Relaxed structures: ZrS

Biaxial strain was applied to ZrS in the (10-10) plane. Positive strain is tensile. The atoms and the rest of the lattice relaxed, so that the only stress is the imposed one.

ZrS (P-6m2), relaxed in LDA (VASP):
{"group": "P-6m2", "cell": {"a": 3.397, "c": 3.409}, "sites": [["S", "1d", "1/3", "2/3", 0.5], ["Zr", "1a", 0, 0, 0]]}

ZrS (P-6m2), relaxed in rMS-RPBEl (VASP):
{"group": "P-6m2", "cell": {"a": 3.452, "c": 3.466}, "sites": [["S", "1d", "1/3", "2/3", 0.5], ["Zr", "1a", 0, 0, 0]]}

ZrS (P-6m2), -2% biaxial strain in the (10-10) plane, relaxed in r2SCAN (our DFT code):
{"group": "Amm2", "cell": {"a": 3.393, "b": 3.386, "c": 6.088}, "sites": [["S", "2b", 0.5, 0, 0.6684], ["Zr", "2a", 0, 0, 0.9982]]}

ZrS (P-6m2), -2% biaxial strain in the (10-10) plane, relaxed in PBEsol (our DFT code):
{"group": "Amm2", "cell": {"a": 3.356, "b": 3.345, "c": 6.022}, "sites": [["S", "2b", 0.5, 0, 0.6687], ["Zr", "2a", 0, 0, 0.998]]}

ZrS (P-6m2), -2% biaxial strain in the (10-10) plane, relaxed in LDA (VASP):
{"group": "Amm2", "cell": {"a": 3.341, "b": 3.329, "c": 5.995}, "sites": [["S", "2b", 0.5, 0, 0.6687], ["Zr", "2a", 0, 0, 0.9979]]}

ZrS (P-6m2), -2% biaxial strain in the (10-10) plane, relaxed in rMS-RPBEl (VASP):
{"group": "Amm2", "cell": {"a": 3.396, "b": 3.383, "c": 6.083}, "sites": [["S", "2b", 0.5, 0, 0.3315], ["Zr", "2a", 0, 0, 0.0018]]}

ZrS (P-6m2), -2% biaxial strain in the (10-10) plane, relaxed in r2SCAN+SOC (our DFT code):
{"group": "Amm2", "cell": {"a": 3.393, "b": 3.386, "c": 6.088}, "sites": [["S", "2b", 0.5, 0, 0.6684], ["Zr", "2a", 0, 0, 0.9982]]}

ZrS (P-6m2), -2% biaxial strain in the (10-10) plane, relaxed in HSE06 (our DFT code):
{"group": "Amm2", "cell": {"a": 3.371, "b": 3.365, "c": 6.05}, "sites": [["S", "2b", 0.5, 0, 0.3316], ["Zr", "2a", 0, 0, 0.0017]]}

ZrS (P-6m2), -2% biaxial strain in the (10-10) plane, relaxed in HISS (our DFT code):
{"group": "Amm2", "cell": {"a": 3.37, "b": 3.361, "c": 6.038}, "sites": [["S", "2b", 0.5, 0, 0.6683], ["Zr", "2a", 0, 0, 0.9983]]}

ZrS (P-6m2), -1% biaxial strain in the (10-10) plane, relaxed in r2SCAN (our DFT code):
{"group": "Amm2", "cell": {"a": 3.427, "b": 3.421, "c": 6.036}, "sites": [["S", "2b", 0.5, 0, 0.6675], ["Zr", "2a", 0, 0, 0.9992]]}

ZrS (P-6m2), -1% biaxial strain in the (10-10) plane, relaxed in PBEsol (our DFT code):
{"group": "Amm2", "cell": {"a": 3.39, "b": 3.379, "c": 5.966}, "sites": [["S", "2b", 0.5, 0, 0.6676], ["Zr", "2a", 0, 0, 0.999]]}

ZrS (P-6m2), -1% biaxial strain in the (10-10) plane, relaxed in LDA (VASP):
{"group": "Amm2", "cell": {"a": 3.375, "b": 3.363, "c": 5.939}, "sites": [["S", "2b", 0.5, 0, 0.6677], ["Zr", "2a", 0, 0, 0.999]]}

ZrS (P-6m2), -1% biaxial strain in the (10-10) plane, relaxed in rMS-RPBEl (VASP):
{"group": "Amm2", "cell": {"a": 3.431, "b": 3.418, "c": 6.031}, "sites": [["S", "2b", 0.5, 0, 0.6675], ["Zr", "2a", 0, 0, 0.9992]]}

ZrS (P-6m2), -1% biaxial strain in the (10-10) plane, relaxed in r2SCAN+SOC (our DFT code):
{"group": "Amm2", "cell": {"a": 3.427, "b": 3.421, "c": 6.036}, "sites": [["S", "2b", 0.5, 0, 0.3325], ["Zr", "2a", 0, 0, 0.0008]]}

ZrS (P-6m2), -1% biaxial strain in the (10-10) plane, relaxed in HSE06 (our DFT code):
{"group": "Amm2", "cell": {"a": 3.406, "b": 3.4, "c": 5.999}, "sites": [["S", "2b", 0.5, 0, 0.3325], ["Zr", "2a", 0, 0, 0.0008]]}

ZrS (P-6m2), -1% biaxial strain in the (10-10) plane, relaxed in HISS (our DFT code):
{"group": "Amm2", "cell": {"a": 3.405, "b": 3.395, "c": 5.989}, "sites": [["S", "2b", 0.5, 0, 0.3325], ["Zr", "2a", 0, 0, 0.0008]]}

ZrS (P-6m2), +1% biaxial strain in the (10-10) plane, relaxed in r2SCAN (our DFT code):
{"group": "Amm2", "cell": {"a": 3.497, "b": 3.49, "c": 5.936}, "sites": [["S", "2b", 0.5, 0, 0.6659], ["Zr", "2a", 0, 0, 0.0007]]}

ZrS (P-6m2), +1% biaxial strain in the (10-10) plane, relaxed in PBEsol (our DFT code):
{"group": "Amm2", "cell": {"a": 3.459, "b": 3.448, "c": 5.86}, "sites": [["S", "2b", 0.5, 0, 0.6658], ["Zr", "2a", 0, 0, 0.0009]]}

ZrS (P-6m2), +1% biaxial strain in the (10-10) plane, relaxed in LDA (VASP):
{"group": "Amm2", "cell": {"a": 3.443, "b": 3.431, "c": 5.831}, "sites": [["S", "2b", 0.5, 0, 0.6658], ["Zr", "2a", 0, 0, 0.0009]]}

ZrS (P-6m2), +1% biaxial strain in the (10-10) plane, relaxed in rMS-RPBEl (VASP):
{"group": "Amm2", "cell": {"a": 3.5, "b": 3.487, "c": 5.93}, "sites": [["S", "2b", 0.5, 0, 0.6659], ["Zr", "2a", 0, 0, 0.0008]]}

ZrS (P-6m2), +1% biaxial strain in the (10-10) plane, relaxed in r2SCAN+SOC (our DFT code):
{"group": "Amm2", "cell": {"a": 3.496, "b": 3.49, "c": 5.937}, "sites": [["S", "2b", 0.5, 0, 0.3341], ["Zr", "2a", 0, 0, 0.9993]]}

ZrS (P-6m2), +1% biaxial strain in the (10-10) plane, relaxed in HSE06 (our DFT code):
{"group": "Amm2", "cell": {"a": 3.474, "b": 3.468, "c": 5.9}, "sites": [["S", "2b", 0.5, 0, 0.6659], ["Zr", "2a", 0, 0, 0.0007]]}

ZrS (P-6m2), +1% biaxial strain in the (10-10) plane, relaxed in HISS (our DFT code):
{"group": "Amm2", "cell": {"a": 3.473, "b": 3.464, "c": 5.895}, "sites": [["S", "2b", 0.5, 0, 0.334], ["Zr", "2a", 0, 0, 0.9993]]}

ZrS (P-6m2), +2% biaxial strain in the (10-10) plane, relaxed in r2SCAN (our DFT code):
{"group": "Amm2", "cell": {"a": 3.531, "b": 3.525, "c": 5.894}, "sites": [["S", "2b", 0.5, 0, 0.3347], ["Zr", "2a", 0, 0, 0.9987]]}

ZrS (P-6m2), +2% biaxial strain in the (10-10) plane, relaxed in PBEsol (our DFT code):
{"group": "Amm2", "cell": {"a": 3.493, "b": 3.482, "c": 5.815}, "sites": [["S", "2b", 0.5, 0, 0.665], ["Zr", "2a", 0, 0, 0.0016]]}

ZrS (P-6m2), +2% biaxial strain in the (10-10) plane, relaxed in LDA (VASP):
{"group": "Amm2", "cell": {"a": 3.477, "b": 3.465, "c": 5.785}, "sites": [["S", "2b", 0.5, 0, 0.665], ["Zr", "2a", 0, 0, 0.0017]]}

ZrS (P-6m2), +2% biaxial strain in the (10-10) plane, relaxed in rMS-RPBEl (VASP):
{"group": "Amm2", "cell": {"a": 3.535, "b": 3.521, "c": 5.888}, "sites": [["S", "2b", 0.5, 0, 0.6653], ["Zr", "2a", 0, 0, 0.0014]]}

ZrS (P-6m2), +2% biaxial strain in the (10-10) plane, relaxed in r2SCAN+SOC (our DFT code):
{"group": "Amm2", "cell": {"a": 3.531, "b": 3.525, "c": 5.894}, "sites": [["S", "2b", 0.5, 0, 0.6653], ["Zr", "2a", 0, 0, 0.0014]]}

ZrS (P-6m2), +2% biaxial strain in the (10-10) plane, relaxed in HSE06 (our DFT code):
{"group": "Amm2", "cell": {"a": 3.509, "b": 3.503, "c": 5.859}, "sites": [["S", "2b", 0.5, 0, 0.6653], ["Zr", "2a", 0, 0, 0.0014]]}

ZrS (P-6m2), +2% biaxial strain in the (10-10) plane, relaxed in HISS (our DFT code):
{"group": "Amm2", "cell": {"a": 3.508, "b": 3.498, "c": 5.857}, "sites": [["S", "2b", 0.5, 0, 0.6654], ["Zr", "2a", 0, 0, 0.0013]]}

ZrS (P-6m2), +2% biaxial strain in the (10-10) plane, other dimensions held, relaxed in r2SCAN (our DFT code):
{"group": "Amm2", "cell": {"a": 3.531, "b": 3.525, "c": 5.985}, "sites": [["S", "2b", 0.5, 0, 0.334], ["Zr", "2a", 0, 0, 0.9993]]}

ZrS (P-6m2), +2% biaxial strain in the (10-10) plane, other dimensions held, relaxed in PBEsol (our DFT code):
{"group": "Amm2", "cell": {"a": 3.493, "b": 3.482, "c": 5.912}, "sites": [["S", "2b", 0.5, 0, 0.6658], ["Zr", "2a", 0, 0, 0.0008]]}

ZrS (P-6m2), +2% biaxial strain in the (10-10) plane, other dimensions held, relaxed in LDA (VASP):
{"group": "Amm2", "cell": {"a": 3.477, "b": 3.465, "c": 5.883}, "sites": [["S", "2b", 0.5, 0, 0.6658], ["Zr", "2a", 0, 0, 0.0008]]}

ZrS (P-6m2), +2% biaxial strain in the (10-10) plane, other dimensions held, relaxed in rMS-RPBEl (VASP):
{"group": "Amm2", "cell": {"a": 3.535, "b": 3.521, "c": 5.979}, "sites": [["S", "2b", 0.5, 0, 0.6659], ["Zr", "2a", 0, 0, 0.0007]]}

ZrS (P-6m2), +2% biaxial strain in the (10-10) plane, other dimensions held, relaxed in r2SCAN+SOC (our DFT code):
{"group": "Amm2", "cell": {"a": 3.531, "b": 3.525, "c": 5.985}, "sites": [["S", "2b", 0.5, 0, 0.666], ["Zr", "2a", 0, 0, 0.0007]]}

ZrS (P-6m2), +2% biaxial strain in the (10-10) plane, other dimensions held, relaxed in HSE06 (our DFT code):
{"group": "Amm2", "cell": {"a": 3.509, "b": 3.503, "c": 5.948}, "sites": [["S", "2b", 0.5, 0, 0.666], ["Zr", "2a", 0, 0, 0.0007]]}

ZrS (P-6m2), +2% biaxial strain in the (10-10) plane, other dimensions held, relaxed in HISS (our DFT code):
{"group": "Amm2", "cell": {"a": 3.508, "b": 3.498, "c": 5.94}, "sites": [["S", "2b", 0.5, 0, 0.666], ["Zr", "2a", 0, 0, 0.0007]]}
